Relaxed structures: Pd5Ag4

In Pd5Ag4, every Pd atom was replaced by Ni, Cu or Pt. Each began in the structure of Pd5Ag4, and the atoms and the lattice relaxed within its symmetry.

Pd5Ag4 (I4/m), unstable to distortion according to a learned potential, relaxed in r2SCAN (VASP):
{"group": "I4/m", "cell": {"a": 10.01, "c": 2.878}, "sites": [["Ag", "8h", 0.0322, 0.3317, 0], ["Pd", "2a", 0, 0, 0], ["Pd", "8h", 0.1507, 0.8196, 0.5]]}

Pd5Ag4 (I4/m), unstable to distortion according to a learned potential, relaxed in PBEsol (VASP):
{"group": "I4/m", "cell": {"a": 9.911, "c": 2.836}, "sites": [["Ag", "8h", 0.0324, 0.3322, 0], ["Pd", "2a", 0, 0, 0], ["Pd", "8h", 0.1507, 0.8196, 0.5]]}

Ni5Ag4 (I4/m), spin-polarized, unstable to distortion according to a learned potential, relaxed in PBEsol (VASP):
{"group": "I4/m", "cell": {"a": 9.389, "c": 2.732}, "sites": [["Ag", "8h", 0.0505, 0.3252, 0], ["Ni", "2a", 0, 0, 0], ["Ni", "8h", 0.1287, 0.8296, 0.5]]}

Cu5Ag4 (I4/m), unstable to distortion according to a learned potential, relaxed in PBEsol (VASP):
{"group": "I4/m", "cell": {"a": 9.276, "c": 2.915}, "sites": [["Ag", "8h", 0.0306, 0.3226, 0], ["Cu", "2a", 0, 0, 0], ["Cu", "8h", 0.1469, 0.8252, 0.5]]}

Pt5Ag4 (I4/m), unstable to distortion according to a learned potential, relaxed in r2SCAN (VASP):
{"group": "I4/m", "cell": {"a": 10.194, "c": 2.791}, "sites": [["Ag", "8h", 0.0259, 0.3343, 0], ["Pt", "2a", 0, 0, 0], ["Pt", "8h", 0.1564, 0.8211, 0.5]]}

Pt5Ag4 (I4/m), unstable to distortion according to a learned potential, relaxed in PBEsol (VASP):
{"group": "I4/m", "cell": {"a": 10.079, "c": 2.773}, "sites": [["Ag", "8h", 0.0283, 0.3346, 0], ["Pt", "2a", 0, 0, 0], ["Pt", "8h", 0.1547, 0.8204, 0.5]]}

Cu5Ag4 (I4/m), held on the lattice of Pd5Ag4, relaxed in r2SCAN (VASP):
{"group": "I4/m", "cell": {"a": 10.01, "c": 2.878}, "sites": [["Ag", "8h", 0.0563, 0.3227, 0], ["Cu", "2a", 0, 0, 0], ["Cu", "8h", 0.1207, 0.8308, 0.5]]}

Cu5Ag4 (I4/m), held on the lattice of Pd5Ag4, relaxed in PBEsol (VASP):
{"group": "I4/m", "cell": {"a": 9.912, "c": 2.835}, "sites": [["Ag", "8h", 0.0482, 0.3236, 0], ["Cu", "2a", 0, 0, 0], ["Cu", "8h", 0.1308, 0.8266, 0.5]]}
